Relaxed structures: MnCoNi6

One point defect at a time was put into MnCoNi6: Co vacancy; Ni vacancy (next to 1 Co, 3 Mn and 8 Ni); H interstitial. The perfect cell has 32 atoms. Its lattice was held, and the atoms relaxed.

MnCoNi6 (C2/m), spin-polarized, relaxed in r2SCAN:
{"group": "C2/m", "cell": {"a": 7.812, "b": 3.539, "c": 7.086, "beta": 116.96}, "sites": [["Co", "2c", 0, 0, 0.5], ["Mn", "2a", 0, 0, 0], ["Ni", "4i", 0.0013, 0.5, 0.7479], ["Ni", "4i", 0.2471, 0, 0.8696], ["Ni", "4i", 0.2482, 0.5, 0.6205]]}

MnCoNi6 (C2/m), spin-polarized, relaxed in PBEsol:
{"group": "C2/m", "cell": {"a": 7.798, "b": 3.49, "c": 6.981, "beta": 116.57}, "sites": [["Co", "2c", 0, 0, 0.5], ["Mn", "2a", 0, 0, 0], ["Ni", "4i", 0.0016, 0.5, 0.7466], ["Ni", "4i", 0.2489, 0, 0.8718], ["Ni", "4i", 0.2496, 0.5, 0.6224]]}

A neutral Co vacancy in MnCoNi6 (C2/m), 32-atom cell, spin-polarized, relaxed in r2SCAN:
{"group": "C2/m", "cell": {"a": 14.171, "b": 7.078, "c": 7.812, "beta": 116.96}, "sites": [["Co", "2a", 0, 0, 0], ["Co", "4h", 0, 0.2494, 0.5], ["Mn", "4f", 0.25, 0.25, 0.5], ["Mn", "4i", 0.2483, 0, 0.9999], ["Ni", "4i", 0.0597, 0, 0.7482], ["Ni", "4i", 0.0601, 0.5, 0.7484], ["Ni", "4i", 0.1233, 0.5, 0.5012], ["Ni", "4i", 0.1244, 0, 0.5001], ["Ni", "4i", 0.1827, 0.5, 0.246], ["Ni", "4i", 0.1847, 0, 0.2464], ["Ni", "8j", 0.0602, 0.2526, 0.2468], ["Ni", "8j", 0.1221, 0.2547, 0.0013], ["Ni", "8j", 0.1847, 0.2492, 0.7473]]}

A neutral Co vacancy in MnCoNi6 (C2/m), 32-atom cell, spin-polarized, relaxed in PBEsol:
{"group": "C2/m", "cell": {"a": 13.962, "b": 6.98, "c": 7.798, "beta": 116.57}, "sites": [["Co", "2a", 0, 0, 0], ["Co", "4h", 0, 0.25, 0.5], ["Mn", "4f", 0.25, 0.25, 0.5], ["Mn", "4i", 0.2478, 0, 0], ["Ni", "4i", 0.0605, 0, 0.7493], ["Ni", "4i", 0.0615, 0.5, 0.7509], ["Ni", "4i", 0.1225, 0.5, 0.5009], ["Ni", "4i", 0.1236, 0, 0.5007], ["Ni", "4i", 0.1842, 0.5, 0.2476], ["Ni", "4i", 0.1858, 0, 0.2487], ["Ni", "8j", 0.061, 0.2522, 0.248], ["Ni", "8j", 0.1221, 0.2537, 0.0016], ["Ni", "8j", 0.1859, 0.2492, 0.7492]]}

A neutral Ni vacancy (next to 1 Co, 3 Mn and 8 Ni) in MnCoNi6 (C2/m), 32-atom cell, spin-polarized, relaxed in r2SCAN:
31
Lattice="0 -7.0785 0 7.8116 0 -0.0594 -3.1642 -3.5392 6.3399" pbc="T T T"
Ni 5.447 -7.078 0.781
Ni 5.457 -3.539 0.768
Ni 1.546 -5.352 0.861
Ni 1.546 -1.727 0.861
Ni 6.991 -5.302 1.523
Ni 6.991 -1.776 1.523
Ni 3.109 -7.078 1.571
Ni 3.068 -3.539 1.595
Ni 0.749 -7.078 2.413
Ni 4.672 -5.307 2.352
Ni 0.777 -3.539 2.383
Ni 4.672 -1.771 2.352
Co 6.228 -3.539 3.106
Co 2.335 -8.851 3.156
Co -1.572 -7.078 3.193
Co 2.335 -5.306 3.156
Ni -0.016 -8.862 3.888
Ni 3.923 -7.078 3.895
Ni -0.016 -5.295 3.888
Ni 3.881 -3.539 3.904
Ni -2.314 -8.838 4.738
Ni 1.557 -7.078 4.675
Ni -2.314 -5.319 4.738
Ni 1.548 -3.539 4.739
Ni 3.085 -8.829 5.483
Ni 3.085 -5.328 5.483
Ni -0.83 -3.539 5.499
Mn 0.66 -8.763 6.272
Mn -3.053 -7.078 6.319
Mn 0.66 -5.394 6.272
Mn 4.637 -3.539 6.272

A neutral Ni vacancy (next to 1 Co, 3 Mn and 8 Ni) in MnCoNi6 (C2/m), 32-atom cell, spin-polarized, relaxed in PBEsol:
31
Lattice="0 -6.9799 0 7.7982 0 -0.0067 -3.1167 -3.49 6.2469" pbc="T T T"
Ni 5.442 -6.98 0.802
Ni 1.55 -5.254 0.822
Ni 5.451 -3.49 0.781
Ni 1.55 -1.726 0.822
Ni 3.105 -6.98 1.575
Ni 6.987 -5.23 1.568
Ni 3.079 -3.49 1.589
Ni 6.987 -1.75 1.568
Ni 4.674 -5.228 2.349
Ni 4.674 -1.752 2.349
Ni 0.77 -6.98 2.371
Ni 0.783 -3.49 2.357
Co 2.347 -8.728 3.129
Co -1.548 -6.98 3.144
Co 2.347 -5.232 3.129
Co -1.556 -3.49 3.125
Ni 0.008 -8.718 3.873
Ni 3.93 -6.98 3.885
Ni 0.008 -5.242 3.873
Ni 3.911 -3.49 3.895
Ni 1.587 -6.98 4.64
Ni -2.281 -8.708 4.666
Ni -2.281 -5.252 4.666
Ni 1.58 -3.49 4.686
Ni 3.125 -8.713 5.446
Ni 3.125 -5.247 5.446
Ni -0.784 -3.49 5.443
Mn 0.72 -8.657 6.214
Mn -3.039 -6.98 6.234
Mn 0.72 -5.303 6.214
Mn 4.677 -3.49 6.235

A neutral H interstitial in MnCoNi6 (C2/m), 32-atom cell, spin-polarized, relaxed in r2SCAN:
{"group": "C2/m", "cell": {"a": 14.171, "b": 7.078, "c": 7.812, "beta": 116.96}, "sites": [["Co", "4f", 0.25, 0.25, 0.5], ["Co", "4i", 0.2496, 0.5, 0.9992], ["H", "2d", 0, 0.5, 0.5], ["Mn", "2a", 0, 0, 0], ["Mn", "2b", 0, 0.5, 0], ["Mn", "4h", 0, 0.2386, 0.5], ["Ni", "4i", 0.0654, 0.5, 0.7533], ["Ni", "4i", 0.0663, 0, 0.756], ["Ni", "4i", 0.1271, 0.5, 0.4986], ["Ni", "4i", 0.1275, 0, 0.4986], ["Ni", "4i", 0.1893, 0.5, 0.2515], ["Ni", "4i", 0.1899, 0, 0.2514], ["Ni", "8j", 0.0653, 0.2487, 0.252], ["Ni", "8j", 0.126, 0.2504, 0.9986], ["Ni", "8j", 0.1903, 0.2487, 0.7525]]}

A neutral H interstitial in MnCoNi6 (C2/m), 32-atom cell, spin-polarized, relaxed in PBEsol:
{"group": "C2/m", "cell": {"a": 13.962, "b": 6.98, "c": 7.798, "beta": 116.57}, "sites": [["Co", "4f", 0.25, 0.25, 0.5], ["Co", "4i", 0.2497, 0.5, 0.9994], ["H", "2d", 0, 0.5, 0.5], ["Mn", "2a", 0, 0, 0], ["Mn", "2b", 0, 0.5, 0], ["Mn", "4h", 0, 0.2394, 0.5], ["Ni", "4i", 0.0648, 0.5, 0.7532], ["Ni", "4i", 0.0648, 0, 0.7534], ["Ni", "4i", 0.1279, 0, 0.4983], ["Ni", "4i", 0.128, 0.5, 0.4984], ["Ni", "4i", 0.1884, 0.5, 0.25], ["Ni", "4i", 0.189, 0, 0.2499], ["Ni", "8j", 0.0643, 0.2487, 0.2502], ["Ni", "8j", 0.1267, 0.2502, 0.9984], ["Ni", "8j", 0.1893, 0.2486, 0.7511]]}
